Relaxed structures from a DFT study of B on Sb's site in Sb2Se3 (Pnma)

They can include metastable forms and reference structures, such as a clean host or a free molecule. Learned potentials proposed many of the starting structures, and made any amorphous part.

A periodic cell (BSb47Se72), relaxed in r2SCAN+rVV10:
120
Lattice="0 11.9659 11.609 0 11.9659 -11.609 -12.0115 0 11.609" pbc="T T T"
Se -0.642 10.996 -7.259
Se -0.637 14.896 -7.252
Sb -1.712 9.026 -5.449
Sb -1.77 12.949 -5.271
Sb -6.402 10.954 -3.811
Se -2.493 6.945 -3.558
Se -2.533 10.908 -3.544
Se -2.538 14.975 -3.537
Se -8.566 10.947 -2.24
Sb -0.431 2.896 -2.025
Sb -0.354 6.889 -1.957
Sb -0.341 10.928 -1.978
Sb -0.342 14.954 -1.978
Sb -0.361 18.987 -1.95
Se -5.386 8.96 -1.49
Se -5.339 12.949 -1.533
Se -5.383 16.936 -1.489
Se -1.485 4.893 -0.591
Se -1.529 8.902 -0.629
Se -1.527 12.94 -0.647
Se -1.533 16.977 -0.621
Se -1.495 20.993 -0.594
Sb -7.721 12.948 -0.478
Sb -7.764 8.955 -0.421
Sb -4.268 6.967 0.426
Sb -4.259 10.957 0.437
Sb -4.256 14.958 0.441
Sb -4.264 18.944 0.426
Se -10.618 11.291 0.752
Se -6.647 6.959 1.489
Se -6.633 10.958 1.5
Se -6.633 14.941 1.498
B -10.382 12.945 1.788
Se -3.477 4.972 2.246
Se -3.469 8.955 2.238
Se -3.476 12.951 2.243
Se -3.473 16.946 2.241
Se -3.478 20.931 2.245
Se -9.48 12.944 3.529
Se -9.43 9.013 3.584
Se -9.423 16.874 3.589
Sb -5.637 4.979 3.827
Sb -5.634 8.96 3.805
Sb -5.661 12.954 3.795
Sb -5.636 16.944 3.811
Sb -5.637 20.926 3.828
Se -0.595 6.895 4.228
Se -0.629 14.943 4.24
Se -0.59 18.99 4.215
Se -0.629 10.939 4.253
Se -4.472 2.976 5.182
Se -4.457 6.969 5.18
Se -4.477 10.956 5.162
Se -4.477 14.942 5.166
Se -4.46 18.93 5.183
Se -4.468 22.92 5.184
Sb -10.248 18.966 5.348
Sb -10.254 6.927 5.353
Sb -10.283 10.912 5.425
Sb -10.28 14.979 5.431
Sb -1.7 12.935 6.069
Sb -1.715 4.893 6.164
Sb -1.764 8.915 6.264
Sb -1.765 16.956 6.268
Se -7.565 0.981 6.43
Se -7.554 4.983 6.426
Se -7.541 8.956 6.434
Se -7.547 12.943 6.426
Se -7.538 16.935 6.436
Se -7.55 20.913 6.428
Se -11.35 4.972 7.226
Se -11.348 8.951 7.263
Se -11.349 16.933 7.259
Se -11.396 12.946 7.381
Sb -6.399 2.974 7.792
Sb -6.367 6.964 7.803
Sb -6.371 10.954 7.788
Sb -6.372 14.932 7.79
Sb -6.369 18.928 7.805
Se -2.496 6.968 8.05
Se -2.529 10.933 7.962
Se -2.532 14.956 7.969
Se -8.562 2.978 9.366
Se -8.542 6.959 9.365
Se -8.537 10.949 9.355
Se -8.537 14.941 9.358
Se -8.541 18.939 9.371
Sb -0.435 11.015 9.58
Se -5.378 8.96 10.113
Se -5.382 12.948 10.123
Se -5.382 16.935 10.11
Se -1.698 12.942 10.861
Sb -7.762 4.976 11.183
Sb -7.761 8.956 11.172
Sb -7.767 12.945 11.173
Sb -7.762 16.938 11.173
Sb -4.27 10.969 12.047
Sb -4.271 14.943 12.047
Se -10.484 10.924 12.204
Se -10.486 14.958 12.208
Se -10.49 6.857 12.27
Se -10.5 19.032 12.273
Se -10.616 2.64 12.359
Se -6.644 6.969 13.098
Se -6.651 10.954 13.107
Se -6.651 14.94 13.108
Sb -11.643 8.894 13.549
Sb -11.649 12.946 13.579
Sb -11.646 16.996 13.555
Sb -11.631 4.847 13.766
Se -3.462 12.954 13.849
Sb -11.638 21.05 13.773
Se -9.466 8.95 15.124
Se -9.455 12.939 15.107
Se -9.472 16.937 15.127
Sb -5.629 12.949 15.393
Sb -10.256 10.954 16.92
Sb -10.26 14.931 16.915
Se -11.356 8.947 18.843
Se -11.377 12.938 18.828

A periodic cell (BSb23Se36, charge -2), relaxed in r2SCAN+rVV10:
60
Lattice="0 0 -11.609 0 -11.9659 0 -12.0115 0 0" pbc="T T T"
Sb -4.248 -8.951 -11.208
Se -10.426 -8.717 -11.241
Sb -4.287 -5.005 -11.187
Sb -4.196 -0.996 -11.14
Se -10.451 -4.98 -11.038
Se -10.278 -1.004 -10.764
Se -6.648 -9.011 -10.117
Se -6.65 -5.016 -10.104
Se -6.616 -1.048 -10.148
Sb -11.717 -6.985 -9.868
Sb -11.65 -3.038 -9.656
Se -3.498 -7.01 -9.351
Se -3.517 -10.979 -9.349
Se -3.461 -3.019 -9.338
B -10.653 -11.899 -9.159
Se -9.348 -10.717 -8.426
Se -0.372 -0.318 -8.283
Se -9.566 -7.018 -8.073
Se -9.567 -3.086 -7.971
Sb -5.697 -10.996 -7.841
Sb -5.68 -6.958 -7.812
Sb -5.642 -3.001 -7.769
Se -0.783 -8.912 -7.239
Se -0.653 -4.919 -7.175
Se -4.525 -8.992 -6.475
Sb -10.371 -9.057 -6.39
Se -4.453 -4.994 -6.438
Se -4.462 -0.996 -6.433
Sb -10.242 -5.114 -6.262
Sb -10.923 -1.197 -6.217
Sb -1.392 -2.709 -5.408
Sb -1.77 -6.893 -5.322
Se -7.607 -11.069 -5.194
Sb -1.869 -10.752 -5.248
Se -7.536 -7.073 -5.176
Se -7.526 -3.075 -5.184
Se -11.458 -11.025 -4.386
Se -11.395 -7.034 -4.288
Sb -6.341 -9.087 -3.875
Se -11.314 -3.162 -3.915
Sb -6.362 -1.062 -3.879
Sb -6.344 -5.07 -3.812
Se -2.59 -8.922 -3.513
Se -2.556 -4.933 -3.528
Se -2.51 -0.935 -3.479
Se -8.512 -9.044 -2.284
Se -8.541 -5.046 -2.282
Se -8.522 -1.044 -2.258
Sb -0.408 -4.979 -2.092
Sb -0.415 -0.923 -1.922
Sb -0.288 -9.025 -1.74
Se -5.332 -11.014 -1.497
Se -5.352 -7.011 -1.515
Se -5.345 -3.05 -1.514
Se -1.478 -2.938 -0.571
Se -1.644 -7.162 -0.531
Sb -7.819 -7.104 -0.474
Sb -7.734 -3.059 -0.478
Sb -7.71 -11.044 -0.436
Se -1.433 -10.98 -0.374

A periodic cell (BSb47Se72, charge -2), relaxed in r2SCAN+rVV10:
120
Lattice="0 11.9659 11.609 0 11.9659 -11.609 -12.0115 0 11.609" pbc="T T T"
Se -0.347 11.666 -8.29
Se -0.747 15.022 -7.307
Sb -1.396 9.292 -5.412
Sb -1.844 13.119 -5.228
Sb -6.365 10.943 -3.832
Se -2.64 6.976 -3.484
Se -2.521 11.033 -3.512
Se -2.551 15.03 -3.532
Se -8.527 10.955 -2.247
Sb -0.347 18.969 -2.066
Sb -0.466 7.002 -2.037
Sb -0.366 11.012 -1.939
Sb -0.37 14.967 -1.918
Sb -0.302 2.979 -1.733
Se -5.356 8.958 -1.484
Se -5.363 12.946 -1.488
Se -5.369 16.958 -1.51
Se -1.542 16.988 -0.651
Se -1.571 9.031 -0.611
Se -1.569 13.03 -0.563
Se -1.479 20.967 -0.596
Se -1.669 4.839 -0.492
Sb -7.745 8.956 -0.451
Sb -7.739 12.925 -0.412
Sb -4.289 6.985 0.449
Sb -4.271 14.996 0.4
Sb -4.301 18.962 0.42
Sb -4.24 10.969 0.458
Se -10.294 11.008 0.809
Se -6.667 6.98 1.505
Se -6.643 10.966 1.471
Se -6.646 14.953 1.471
Se -3.503 16.96 2.234
Se -3.484 20.947 2.245
Se -3.531 4.99 2.275
Se -3.505 8.98 2.275
Se -3.498 12.98 2.253
B -10.664 12.078 2.422
Se -9.313 13.228 3.151
Se -9.523 17.007 3.489
Se -9.553 8.946 3.652
Sb -5.697 5.005 3.82
Sb -5.668 12.977 3.807
Sb -5.674 16.982 3.808
Sb -5.642 20.937 3.816
Sb -5.675 8.996 3.86
Se -0.644 11.01 4.318
Se -0.668 14.991 4.343
Se -0.677 7.039 4.365
Se -0.636 19.021 4.375
Sb -10.297 14.958 5.096
Se -4.505 2.997 5.163
Se -4.495 7.004 5.188
Se -4.489 10.994 5.198
Se -4.51 14.966 5.176
Se -4.47 18.934 5.174
Se -4.455 22.931 5.174
Sb -10.249 6.926 5.345
Sb -10.264 18.936 5.349
Sb -10.935 10.825 5.429
Sb -1.68 5.037 6.112
Sb -1.746 9.008 6.256
Sb -1.799 13.08 6.324
Se -7.566 8.972 6.432
Se -7.633 12.957 6.411
Se -7.568 16.94 6.42
Sb -1.849 17.011 6.444
Se -7.547 20.913 6.432
Se -7.537 0.987 6.46
Se -7.536 4.976 6.466
Se -11.435 12.959 7.266
Se -11.364 16.944 7.271
Se -11.426 4.995 7.371
Se -11.337 8.826 7.727
Sb -6.398 14.917 7.747
Sb -6.324 2.989 7.809
Sb -6.376 6.992 7.82
Sb -6.421 10.982 7.76
Sb -6.363 18.909 7.785
Se -2.522 7.039 8.044
Se -2.555 11.034 8.104
Se -2.596 14.966 8.131
Se -8.509 2.971 9.346
Se -8.533 18.936 9.35
Se -8.562 6.98 9.354
Se -8.562 10.974 9.375
Se -8.549 14.948 9.368
Sb -0.433 11.036 9.653
Se -5.393 8.987 10.11
Se -5.38 12.975 10.125
Se -5.384 16.96 10.128
Sb -7.826 4.915 11.151
Sb -7.772 8.948 11.172
Sb -7.756 12.95 11.175
Se -1.462 12.93 11.173
Sb -7.769 16.929 11.173
Se -10.436 3.312 11.986
Sb -4.253 11.007 12.065
Sb -4.276 14.98 12.051
Se -10.497 7.113 12.199
Se -10.451 18.908 12.211
Se -10.489 11.035 12.284
Se -10.51 14.994 12.264
Se -6.663 6.991 13.111
Se -6.646 10.96 13.106
Se -6.681 14.964 13.126
Sb -11.732 5.042 13.351
Sb -11.668 9.054 13.58
Sb -11.66 17.006 13.605
Sb -11.637 20.921 13.584
Sb -11.689 13.021 13.697
Se -3.522 12.983 13.868
Se -9.514 8.987 15.177
Se -9.493 13.013 15.206
Se -9.5 16.951 15.192
Sb -5.682 12.953 15.421
Sb -10.296 10.997 17.001
Sb -10.336 14.96 17.057
Se -11.378 9.016 18.915
Se -11.389 12.978 18.911

A periodic cell (BSb23Se36, charge -2), relaxed in r2SCAN+rVV10:
60
Lattice="0 0 -11.609 0 -11.9659 0 -12.0115 0 0" pbc="T T T"
Sb -4.248 -9.037 -11.22
Se -10.29 -4.951 -11.167
Sb -4.201 -4.998 -11.154
Sb -4.251 -0.968 -11.221
Se -10.412 -9.314 -10.908
Se -10.446 -0.814 -10.86
Se -6.638 -8.997 -10.139
Se -6.607 -5.005 -10.12
Se -6.631 -1.021 -10.127
B -10.283 -11.034 -10.026
Sb -11.957 -6.511 -9.855
Sb -11.987 -3.47 -9.782
Se -3.488 -10.977 -9.373
Se -3.456 -7 -9.366
Se -3.449 -2.999 -9.36
Se -9.603 -10.969 -8.149
Se -9.685 -6.855 -7.994
Se -9.673 -3.102 -8.005
Sb -5.659 -10.946 -7.813
Sb -5.636 -6.957 -7.803
Sb -5.632 -2.97 -7.796
Se -0.83 -8.969 -7.196
Se -0.794 -0.939 -7.197
Se -0.764 -4.965 -6.945
Se -4.468 -8.966 -6.443
Se -4.448 -4.971 -6.442
Sb -10.366 -1.073 -6.393
Se -4.464 -0.962 -6.444
Sb -10.418 -8.861 -6.347
Sb -10.302 -4.974 -6.122
Sb -1.817 -6.989 -5.289
Sb -1.798 -2.879 -5.29
Se -7.571 -11.021 -5.196
Sb -1.792 -10.924 -5.241
Se -7.519 -7.055 -5.19
Se -7.508 -3.038 -5.196
Se -11.429 -7.061 -4.221
Se -11.423 -2.883 -4.211
Se -11.451 -10.93 -4.132
Sb -6.358 -9.053 -3.829
Sb -6.338 -5.046 -3.843
Sb -6.376 -1.024 -3.826
Se -2.575 -4.942 -3.462
Se -2.56 -8.947 -3.384
Se -2.549 -0.963 -3.37
Se -8.529 -8.996 -2.265
Se -8.5 -5 -2.282
Se -8.549 -1.026 -2.265
Sb -0.349 -4.937 -2.091
Sb -0.339 -9.072 -1.91
Sb -0.325 -0.854 -1.883
Se -5.342 -10.986 -1.5
Se -5.349 -6.99 -1.522
Se -5.342 -3.011 -1.521
Se -1.493 -6.875 -0.586
Se -1.487 -3.021 -0.559
Sb -7.726 -7.011 -0.454
Sb -7.724 -2.982 -0.45
Sb -7.811 -10.98 -0.436
Se -1.52 -10.95 -0.435

A periodic cell (BSb23Se36, charge -2), relaxed in r2SCAN+rVV10:
60
Lattice="0 0 -11.609 0 -11.9659 0 -12.0115 0 0" pbc="T T T"
Sb -4.269 -8.92 -11.158
Sb -4.248 -4.941 -11.146
Sb -4.244 -0.94 -11.132
Se -10.488 -5.193 -10.999
Se -10.265 -0.832 -10.9
Se -10.74 -9.548 -10.739
Se -6.67 -8.96 -10.065
Se -6.635 -4.968 -10.096
Se -6.645 -0.985 -10.087
Sb -11.563 -2.943 -9.742
Sb -11.683 -7.199 -9.633
B -10.724 -11.302 -9.521
Se -3.526 -10.914 -9.337
Se -3.489 -6.966 -9.323
Se -3.452 -2.975 -9.326
Se -0.353 -0.174 -8.518
Se -9.272 -11.012 -8.123
Se -9.469 -7.084 -8.086
Se -9.496 -3.07 -8.061
Sb -5.704 -10.904 -7.816
Sb -5.649 -6.92 -7.742
Sb -5.631 -2.936 -7.734
Se -0.615 -4.997 -7.314
Se -0.625 -8.945 -7.237
Sb -10.914 -1.123 -6.484
Sb -10.205 -9.138 -6.366
Se -4.508 -8.937 -6.403
Se -4.442 -4.941 -6.398
Se -4.473 -0.935 -6.43
Sb -10.24 -5.093 -6.31
Sb -1.403 -2.668 -5.59
Sb -1.703 -6.897 -5.355
Sb -1.78 -10.844 -5.316
Se -7.534 -3.011 -5.163
Se -7.589 -11.008 -5.12
Se -7.564 -6.991 -5.125
Se -11.384 -11.082 -4.441
Se -11.357 -7.013 -4.274
Se -11.335 -3.165 -4.085
Sb -6.434 -9.014 -3.759
Sb -6.346 -4.994 -3.806
Sb -6.361 -1.015 -3.802
Se -2.468 -1.005 -3.62
Se -2.508 -8.986 -3.539
Se -2.538 -5.015 -3.547
Se -8.603 -8.959 -2.188
Se -8.526 -4.972 -2.223
Sb -0.344 -5.032 -2.186
Se -8.521 -0.993 -2.232
Sb -0.394 -1.014 -1.99
Sb -0.422 -9.178 -1.778
Se -5.37 -10.952 -1.466
Se -5.4 -6.955 -1.464
Se -5.359 -2.977 -1.46
Se -1.672 -11.138 -0.553
Se -1.45 -2.979 -0.623
Se -1.517 -7.213 -0.514
Sb -7.768 -10.941 -0.388
Sb -7.792 -6.924 -0.383
Sb -7.757 -2.952 -0.416

A periodic cell (BSb23Se36), relaxed in r2SCAN+rVV10:
60
Lattice="0 0 -11.609 0 -11.9659 0 -12.0115 0 0" pbc="T T T"
Sb -4.302 -8.977 -11.181
Sb -4.342 -4.99 -11.2
Se -10.439 -1.246 -11.213
Sb -4.318 -0.986 -11.217
Se -10.522 -5.042 -11.012
Se -10.596 -9.148 -10.684
Se -6.697 -8.987 -10.15
Se -6.698 -1.032 -10.156
Se -6.699 -4.997 -10.107
Sb -11.666 -2.961 -9.758
Sb -11.754 -6.949 -9.604
Se -3.516 -10.975 -9.406
Se -3.517 -6.994 -9.382
Se -3.482 -3.002 -9.408
B -10.849 -9.948 -8.944
Se -9.461 -11.055 -8.183
Se -9.522 -6.913 -8.067
Se -9.57 -2.955 -8.09
Sb -5.678 -10.928 -7.823
Sb -5.68 -6.949 -7.803
Sb -5.641 -2.977 -7.844
Se -0.333 -9.319 -7.738
Se -0.682 -4.986 -7.287
Se -0.724 -0.972 -7.246
Se -4.494 -8.961 -6.453
Se -4.496 -0.96 -6.48
Se -4.502 -4.975 -6.441
Sb -10.287 -4.956 -6.285
Sb -10.194 -8.92 -6.195
Sb -10.357 -1.041 -6.193
Sb -1.769 -2.879 -5.461
Sb -1.765 -11.037 -5.289
Sb -1.807 -6.883 -5.346
Se -7.562 -11.034 -5.203
Se -7.598 -7.066 -5.215
Se -7.551 -3.02 -5.217
Se -11.369 -7.063 -4.442
Se -11.404 -2.987 -4.359
Se -11.358 -10.92 -4.311
Sb -6.433 -9.032 -3.855
Sb -6.333 -1.058 -3.856
Sb -6.452 -5.016 -3.796
Se -2.491 -5.049 -3.586
Se -2.503 -0.966 -3.592
Se -2.587 -8.944 -3.516
Se -8.61 -8.993 -2.252
Se -8.645 -5.01 -2.296
Se -8.535 -1 -2.319
Sb -0.483 -9.056 -1.991
Sb -0.318 -5.027 -1.928
Sb -0.207 -1.003 -1.818
Se -5.413 -3.032 -1.593
Se -5.422 -10.984 -1.509
Se -5.442 -6.977 -1.522
Se -1.6 -3.031 -0.749
Se -1.524 -11.029 -0.563
Se -1.528 -6.974 -0.574
Sb -7.805 -10.971 -0.458
Sb -7.808 -6.974 -0.458
Sb -7.858 -2.934 -0.503

A periodic cell (BSb23Se36), relaxed in r2SCAN+rVV10:
60
Lattice="0 0 -11.609 0 -11.9659 0 -12.0115 0 0" pbc="T T T"
B -11.523 -10.994 -11.136
Sb -4.236 -8.949 -11.051
Sb -4.261 -4.967 -11.112
Sb -4.241 -0.986 -11.049
Se -10.516 -9.34 -10.853
Se -10.581 -5.023 -10.881
Se -10.5 -0.666 -10.69
Se -6.626 -8.98 -10.014
Se -6.634 -4.984 -10.03
Se -6.627 -0.979 -10.002
Sb -11.867 -2.881 -9.814
Sb -11.858 -7.047 -9.735
Se -3.444 -10.957 -9.264
Se -3.471 -6.97 -9.271
Se -3.462 -2.982 -9.274
Se -9.555 -7.05 -8.175
Se -9.567 -2.921 -8.176
Se -9.532 -10.925 -7.949
Sb -5.659 -10.938 -7.738
Sb -5.65 -6.95 -7.675
Sb -5.643 -2.955 -7.676
Se -0.715 -5.004 -7.338
Se -0.667 -8.94 -7.162
Se -0.673 -0.969 -7.197
Sb -10.258 -4.961 -6.548
Sb -10.2 -9.021 -6.296
Se -4.47 -8.937 -6.346
Se -4.462 -4.949 -6.341
Se -4.46 -0.963 -6.341
Sb -10.223 -0.9 -6.312
Sb -1.69 -10.932 -5.409
Sb -1.75 -2.927 -5.367
Sb -1.757 -7.002 -5.309
Se -7.499 -11.004 -5.072
Se -7.569 -7.007 -5.122
Se -7.579 -3.029 -5.132
Se -11.345 -10.956 -4.26
Se -11.414 -3.04 -4.226
Se -11.434 -6.922 -4.14
Sb -6.393 -5.008 -3.791
Sb -6.346 -8.996 -3.742
Sb -6.359 -1.039 -3.744
Se -2.504 -8.993 -3.474
Se -2.575 -4.938 -3.467
Se -2.483 -0.962 -3.491
Se -8.523 -8.972 -2.179
Se -8.553 -4.986 -2.163
Sb -0.229 -1.12 -2.199
Se -8.53 -1.012 -2.169
Sb -0.266 -8.835 -2.108
Sb -0.36 -4.97 -2.069
Se -5.318 -10.967 -1.472
Se -5.371 -6.966 -1.395
Se -5.375 -2.998 -1.391
Se -1.506 -6.974 -0.59
Se -1.483 -2.893 -0.604
Se -1.233 -11.004 -0.483
Sb -7.69 -10.975 -0.396
Sb -7.753 -6.978 -0.366
Sb -7.754 -3.011 -0.355

A periodic cell (BSb23Se36), relaxed in HSE06:
60
Lattice="0 0 -11.609 0 -11.9659 0 -12.0115 0 0" pbc="T T T"
Sb -4.297 -8.944 -11.164
Sb -4.292 -4.949 -11.184
Sb -4.298 -0.955 -11.175
Se -10.615 -9.353 -10.861
Se -10.521 -5.033 -10.879
Se -10.66 -0.699 -10.854
Se -6.644 -8.96 -10.107
Se -6.642 -4.971 -10.123
Se -6.641 -0.98 -10.109
B -10.405 -11.018 -9.825
Sb -11.592 -7.107 -9.5
Sb -11.603 -2.997 -9.489
Se -3.507 -10.945 -9.392
Se -3.498 -6.955 -9.39
Se -3.489 -2.972 -9.398
Se -9.523 -11 -8.081
Se -9.457 -7.049 -8.001
Se -9.458 -2.975 -8.008
Sb -5.631 -10.925 -7.83
Sb -5.606 -6.931 -7.797
Sb -5.595 -2.953 -7.798
Se -0.551 -5.003 -7.415
Se -0.65 -8.99 -7.282
Se -0.657 -1.001 -7.271
Se -4.499 -8.934 -6.443
Se -4.478 -4.943 -6.427
Se -4.494 -0.947 -6.442
Sb -10.321 -8.967 -6.214
Sb -10.262 -5.017 -6.233
Sb -10.316 -1.055 -6.233
Sb -1.743 -10.98 -5.442
Sb -1.731 -7.01 -5.43
Sb -1.731 -2.96 -5.431
Se -7.566 -6.995 -5.15
Se -7.563 -3.019 -5.154
Se -7.585 -10.991 -5.149
Se -11.362 -6.992 -4.405
Se -11.369 -3.013 -4.4
Se -11.437 -10.978 -4.329
Sb -6.455 -9.002 -3.791
Sb -6.438 -5.006 -3.775
Sb -6.46 -1.012 -3.788
Se -2.52 -8.925 -3.655
Se -2.445 -4.989 -3.594
Se -2.522 -1.045 -3.648
Se -8.565 -8.97 -2.201
Se -8.559 -4.981 -2.192
Se -8.569 -0.996 -2.198
Sb -0.47 -9.005 -2.014
Sb -0.45 -0.917 -2.031
Sb -0.396 -4.962 -1.949
Se -5.39 -10.957 -1.491
Se -5.428 -6.966 -1.473
Se -5.431 -2.983 -1.463
Se -1.7 -10.956 -0.758
Se -1.491 -6.981 -0.593
Se -1.484 -2.941 -0.615
Sb -7.746 -10.971 -0.441
Sb -7.77 -6.978 -0.41
Sb -7.777 -2.998 -0.401

A periodic cell (BSb23Se36, charge -1, net moment 1 μB), relaxed in HSE06:
60
Lattice="0 0 -11.609 0 -11.9659 0 -12.0115 0 0" pbc="T T T"
B -11.482 -10.892 -11.209
Sb -4.265 -8.938 -11.084
Sb -4.272 -4.954 -11.115
Sb -4.265 -0.97 -11.077
Se -10.498 -0.574 -10.969
Se -10.492 -9.227 -10.909
Se -10.52 -5.082 -10.913
Se -6.624 -4.979 -10.056
Se -6.62 -8.973 -10.035
Se -6.627 -0.977 -10.04
Sb -11.788 -7.082 -9.785
Sb -11.763 -3.041 -9.819
Se -3.485 -10.949 -9.301
Se -3.493 -6.959 -9.304
Se -3.499 -2.969 -9.304
Se -9.591 -7.049 -8.095
Se -9.58 -3.004 -8.09
Se -9.605 -10.982 -7.961
Sb -5.622 -10.929 -7.733
Sb -5.623 -6.949 -7.713
Sb -5.625 -2.943 -7.711
Se -0.714 -4.982 -7.201
Se -0.669 -1.005 -7.154
Se -0.657 -8.948 -7.137
Se -4.464 -8.932 -6.381
Sb -10.282 -5.024 -6.427
Se -4.473 -4.942 -6.382
Se -4.459 -0.96 -6.379
Sb -10.225 -9.093 -6.278
Sb -10.238 -0.947 -6.311
Sb -1.675 -10.939 -5.393
Sb -1.736 -6.96 -5.347
Sb -1.732 -2.913 -5.323
Se -7.488 -10.998 -5.057
Se -7.541 -7.01 -5.088
Se -7.546 -3.017 -5.085
Se -11.361 -10.964 -4.265
Se -11.457 -6.935 -4.155
Se -11.443 -3.012 -4.155
Sb -6.397 -5.012 -3.775
Sb -6.365 -9.003 -3.713
Sb -6.359 -1.029 -3.722
Se -2.503 -8.988 -3.497
Se -2.581 -4.96 -3.48
Se -2.485 -0.939 -3.473
Se -8.503 -8.972 -2.166
Se -8.49 -1.009 -2.16
Sb -0.318 -8.792 -2.141
Se -8.513 -4.991 -2.145
Sb -0.411 -4.95 -2.068
Sb -0.28 -1.073 -2.098
Se -5.336 -10.959 -1.451
Se -5.377 -6.965 -1.393
Se -5.392 -2.991 -1.384
Se -1.513 -6.976 -0.593
Se -1.484 -2.939 -0.582
Se -1.229 -10.931 -0.459
Sb -7.713 -11.001 -0.375
Sb -7.732 -6.996 -0.365
Sb -7.744 -3.018 -0.354

A periodic cell (BSb23Se36, charge -2), relaxed in HSE06:
60
Lattice="0 0 -11.609 0 -11.9659 0 -12.0115 0 0" pbc="T T T"
B -11.344 -10.963 -11.332
Se -10.436 -4.966 -11.159
Se -10.526 -9.24 -11.112
Sb -4.332 -8.987 -11.135
Sb -4.274 -4.96 -11.063
Sb -4.331 -0.941 -11.138
Se -10.509 -0.698 -11.055
Sb -0.289 -6.468 -10.164
Se -6.672 -8.959 -10.057
Se -6.657 -4.976 -10.073
Sb -0.342 -3.524 -10.112
Se -6.676 -0.989 -10.066
Se -3.525 -10.949 -9.347
Se -3.544 -6.969 -9.324
Se -3.555 -2.967 -9.32
Se -9.557 -10.954 -8.091
Se -9.574 -6.991 -8.139
Se -9.525 -3.006 -8.125
Sb -5.654 -10.922 -7.748
Sb -5.689 -6.941 -7.694
Sb -5.699 -2.938 -7.671
Se -0.637 -8.979 -7.157
Se -0.627 -0.968 -7.192
Se -0.625 -5.002 -7.108
Sb -10.114 -4.998 -6.48
Sb -10.157 -0.991 -6.466
Sb -10.152 -8.998 -6.446
Se -4.461 -8.927 -6.427
Se -4.481 -4.935 -6.409
Se -4.455 -0.945 -6.423
Sb -1.648 -10.961 -5.402
Sb -1.709 -7.05 -5.404
Sb -1.697 -2.925 -5.422
Se -7.458 -10.997 -5.081
Se -7.466 -7.019 -5.097
Se -7.465 -3.004 -5.09
Se -11.386 -10.954 -4.197
Se -11.45 -6.966 -4.18
Se -11.43 -2.989 -4.218
Sb -6.338 -5.017 -3.762
Sb -6.325 -9.026 -3.698
Sb -6.327 -0.999 -3.698
Se -2.577 -4.957 -3.62
Se -2.531 -8.99 -3.514
Se -2.512 -0.974 -3.509
Sb -0.364 -4.963 -2.319
Se -8.494 -8.982 -2.207
Sb -0.282 -8.92 -2.17
Se -8.498 -4.983 -2.209
Se -8.5 -0.997 -2.2
Sb -0.271 -1.037 -2.172
Se -5.445 -10.956 -1.394
Se -5.407 -6.974 -1.422
Se -5.404 -2.983 -1.418
Se -1.635 -6.906 -0.786
Se -1.625 -3.008 -0.758
Se -1.196 -10.982 -0.511
Sb -7.763 -7.013 -0.402
Sb -7.757 -3 -0.392
Sb -7.93 -11 -0.312

A periodic cell (BSb23Se36), relaxed in DD-RSH-CAM:
60
Lattice="0 0 -11.609 0 -11.9659 0 -12.0115 0 0" pbc="T T T"
Sb -4.293 -8.945 -11.169
Sb -4.29 -4.952 -11.187
Sb -4.291 -0.953 -11.18
Se -10.606 -9.351 -10.865
Se -10.524 -5.034 -10.887
Se -10.655 -0.706 -10.857
Se -6.644 -8.959 -10.096
Se -6.642 -4.97 -10.107
Se -6.639 -0.981 -10.1
B -10.394 -11.019 -9.834
Sb -11.605 -7.106 -9.498
Sb -11.615 -2.998 -9.483
Se -3.511 -10.943 -9.388
Se -3.498 -6.958 -9.384
Se -3.491 -2.971 -9.394
Se -9.515 -10.998 -8.085
Se -9.449 -7.052 -8.011
Se -9.448 -2.976 -8.018
Sb -5.642 -10.924 -7.822
Sb -5.616 -6.928 -7.79
Sb -5.604 -2.953 -7.789
Se -0.564 -5.004 -7.403
Se -0.655 -8.993 -7.29
Se -0.661 -0.999 -7.276
Se -4.501 -8.932 -6.433
Se -4.479 -4.941 -6.413
Se -4.496 -0.944 -6.431
Sb -10.32 -8.964 -6.213
Sb -10.249 -5.018 -6.24
Sb -10.313 -1.058 -6.232
Sb -1.757 -10.978 -5.443
Sb -1.735 -7.018 -5.429
Sb -1.739 -2.955 -5.431
Se -7.588 -10.991 -5.157
Se -7.563 -6.991 -5.165
Se -7.559 -3.025 -5.169
Se -11.358 -6.986 -4.399
Se -11.369 -3.018 -4.395
Se -11.439 -10.979 -4.325
Sb -6.446 -8.999 -3.802
Sb -6.426 -5.007 -3.777
Sb -6.451 -1.014 -3.8
Se -2.535 -8.937 -3.643
Se -2.44 -4.987 -3.596
Se -2.533 -1.034 -3.636
Se -8.561 -8.967 -2.206
Se -8.566 -4.982 -2.202
Se -8.561 -0.996 -2.202
Sb -0.466 -9.003 -2.015
Sb -0.445 -0.916 -2.031
Sb -0.389 -4.962 -1.943
Se -5.389 -10.958 -1.509
Se -5.426 -6.969 -1.487
Se -5.431 -2.979 -1.474
Se -1.703 -10.954 -0.756
Se -1.488 -6.982 -0.579
Se -1.483 -2.94 -0.604
Sb -7.746 -10.969 -0.438
Sb -7.772 -6.973 -0.409
Sb -7.782 -3.004 -0.399
